Relaxed structures: Co4Al5Si

Films of Co4Al5Si with (010) faces were cut to different thicknesses. Each has the bulk's composition, and bare surfaces. Indices refer to the conventional cell of the ordered crystal (C2/m). The in-plane lattice was held at the bulk's, and all atoms relaxed.

Co4Al5Si (C2/m), relaxed in PBEsol:
{"group": "C2/m", "cell": {"a": 12.008, "b": 3.954, "c": 5.464, "beta": 91.34}, "sites": [["Al", "2a", 0, 0, 0], ["Al", "4i", 0.1717, 0.5, 0.0069], ["Al", "4i", 0.1734, 0.5, 0.4884], ["Co", "4i", 0.0085, 0.5, 0.7395], ["Co", "4i", 0.1573, 0, 0.7427], ["Si", "2c", 0, 0, 0.5]]}

The (010) surface of Co4Al5Si (C2/m), 4.0 Å film, relaxed in r2SCAN:
20
Lattice="5.4655 0.0038 0 -0.2727 12.004 0 0 0 14.9769" pbc="T T F"
Co 4.13 0.071 6.417
Al 2.61 2.021 6.372
Al 2.583 9.987 6.372
Co 1.062 11.937 6.417
Al 0.028 2.066 6.478
Al 5.164 9.942 6.478
Al -0.136 6.002 6.571
Co 1.369 4.11 6.687
Co 3.824 7.897 6.687
Si 2.596 6.004 6.777
Si 2.733 0.002 8.2
Co 3.96 1.895 8.29
Co 1.233 10.112 8.29
Al 0 0 8.406
Al 5.301 3.94 8.499
Al -0.108 8.068 8.499
Al 2.72 3.985 8.605
Co 1.199 5.935 8.56
Co 3.994 6.073 8.56
Al 2.473 8.023 8.605

The (010) surface of Co4Al5Si (C2/m), 4.0 Å film, relaxed in PBEsol:
20
Lattice="5.4641 0.0001 0 -0.2809 12.0044 0 0 0 14.9769" pbc="T T F"
Al 2.612 2.03 6.37
Al 2.571 9.974 6.37
Co 4.125 0.064 6.457
Al 0.033 2.061 6.472
Al -0.14 6.002 6.529
Al 5.15 9.943 6.472
Co 1.059 11.941 6.457
Co 1.361 4.104 6.686
Si 2.592 6.002 6.732
Co 3.823 7.901 6.686
Si 2.732 0 8.245
Co 3.963 1.898 8.291
Co 1.22 10.106 8.291
Al 0 0 8.448
Al 5.291 3.941 8.505
Co 1.199 5.939 8.52
Co 3.984 6.066 8.52
Al -0.108 8.064 8.505
Al 2.712 3.972 8.607
Al 2.471 8.033 8.607

The (010) surface of Co4Al5Si (C2/m), 5.9 Å film, relaxed in r2SCAN:
30
Lattice="5.4655 0.0038 0 -0.2727 12.004 0 0 0 16.9538" pbc="T T F"
Al 0.037 2.005 6.507
Al 2.64 2.057 6.468
Co 1.346 4.14 6.516
Al -0.136 6.002 6.462
Co 3.847 7.868 6.516
Al 2.553 9.951 6.468
Al 5.156 10.003 6.507
Co 4.034 0.096 6.606
Si 2.596 6.004 6.594
Co 1.159 11.912 6.606
Al 0 0 8.477
Si 2.733 0.002 8.477
Co 4.024 1.972 8.477
Al 2.704 3.959 8.477
Al 5.372 3.957 8.477
Co 1.245 5.956 8.477
Co 3.948 6.052 8.477
Al 2.489 8.049 8.477
Al -0.179 8.05 8.477
Co 1.169 10.036 8.477
Co 4.034 0.096 10.348
Co 1.159 11.912 10.348
Al 0.037 2.005 10.447
Co 1.346 4.14 10.437
Si 2.596 6.004 10.36
Co 3.847 7.868 10.437
Al 5.156 10.003 10.447
Al 2.64 2.057 10.486
Al -0.136 6.002 10.492
Al 2.553 9.951 10.486

The (010) surface of Co4Al5Si (C2/m), 5.9 Å film, relaxed in PBEsol:
30
Lattice="5.4641 0.0001 0 -0.2809 12.0044 0 0 0 16.9538" pbc="T T F"
Al 0.038 2.004 6.503
Al 2.644 2.065 6.458
Co 1.341 4.135 6.526
Al -0.14 6.002 6.451
Co 3.842 7.87 6.526
Al 2.539 9.939 6.458
Al 5.145 10.001 6.503
Co 4.026 0.093 6.609
Si 2.592 6.002 6.595
Co 1.157 11.912 6.609
Al 0 0 8.477
Si 2.732 0 8.477
Co 4.022 1.966 8.477
Al 2.7 3.951 8.477
Al 5.362 3.951 8.477
Co 1.236 5.956 8.477
Co 3.947 6.049 8.477
Al -0.179 8.054 8.477
Al 2.483 8.054 8.477
Co 1.162 10.038 8.477
Co 4.026 0.093 10.345
Co 1.157 11.912 10.345
Co 1.341 4.135 10.428
Si 2.592 6.002 10.359
Co 3.842 7.87 10.428
Al 0.038 2.004 10.451
Al 2.644 2.065 10.495
Al -0.14 6.002 10.503
Al 2.539 9.939 10.495
Al 5.145 10.001 10.451

The (010) surface of Co4Al5Si (C2/m), 7.9 Å film, relaxed in r2SCAN:
40
Lattice="5.4655 0.0038 0 -0.2727 12.004 0 0 0 18.9307" pbc="T T F"
Al 2.633 2.07 6.431
Al 2.559 9.938 6.431
Co 4.035 0.098 6.543
Al 0.043 2.01 6.467
Co 1.345 4.149 6.536
Co 3.848 7.859 6.536
Al 5.15 9.997 6.467
Co 1.158 11.909 6.543
Al -0.136 6.002 6.55
Si 2.596 6.004 6.645
Al 0 0 8.429
Si 2.733 0.002 8.432
Co 4.02 1.932 8.406
Co 1.173 10.076 8.406
Al 2.7 3.94 8.493
Al 5.365 3.945 8.479
Al -0.172 8.063 8.479
Al 2.493 8.068 8.493
Co 1.274 5.917 8.572
Co 3.918 6.091 8.572
Co 4.055 0.089 10.359
Al 2.629 2.066 10.437
Al 2.564 9.942 10.437
Co 1.138 11.919 10.359
Al -0.036 2.061 10.452
Co 1.309 4.074 10.525
Al -0.136 6.002 10.501
Si 2.596 6.004 10.499
Co 3.884 7.934 10.525
Al 5.228 9.947 10.452
Si 2.733 0.002 12.285
Al 0 0 12.38
Co 3.985 1.857 12.395
Co 1.295 5.907 12.388
Co 3.898 6.1 12.388
Co 1.208 10.151 12.395
Al 2.696 3.936 12.5
Al 5.286 3.995 12.464
Al -0.093 8.012 12.464
Al 2.497 8.072 12.5

The (010) surface of Co4Al5Si (C2/m), 7.9 Å film, relaxed in PBEsol:
40
Lattice="5.4641 0.0001 0 -0.2809 12.0044 0 0 0 18.9307" pbc="T T F"
Al 2.639 2.08 6.423
Al 2.545 9.925 6.423
Al 0.046 2.007 6.467
Co 1.339 4.142 6.541
Al -0.14 6.002 6.533
Co 3.844 7.862 6.541
Al 5.137 9.998 6.467
Co 4.023 0.095 6.557
Si 2.592 6.002 6.636
Co 1.161 11.909 6.557
Al 0 0 8.437
Si 2.732 0 8.447
Co 4.018 1.929 8.409
Co 1.165 10.076 8.409
Al 2.695 3.933 8.495
Al 5.356 3.94 8.48
Al -0.173 8.064 8.48
Al 2.488 8.071 8.495
Co 1.27 5.915 8.564
Co 3.914 6.089 8.564
Co 4.054 0.087 10.367
Al 2.628 2.069 10.435
Al 2.555 9.936 10.435
Co 1.129 11.917 10.367
Al -0.033 2.062 10.451
Co 1.306 4.074 10.521
Al -0.14 6.002 10.493
Si 2.592 6.002 10.483
Co 3.877 7.931 10.521
Al 5.216 9.942 10.451
Si 2.732 0 12.295
Al 0 0 12.398
Co 3.984 1.86 12.389
Co 1.301 5.907 12.374
Co 3.882 6.097 12.374
Co 1.199 10.144 12.389
Al 2.685 3.922 12.508
Al 5.277 3.995 12.464
Al -0.094 8.009 12.464
Al 2.498 8.082 12.508
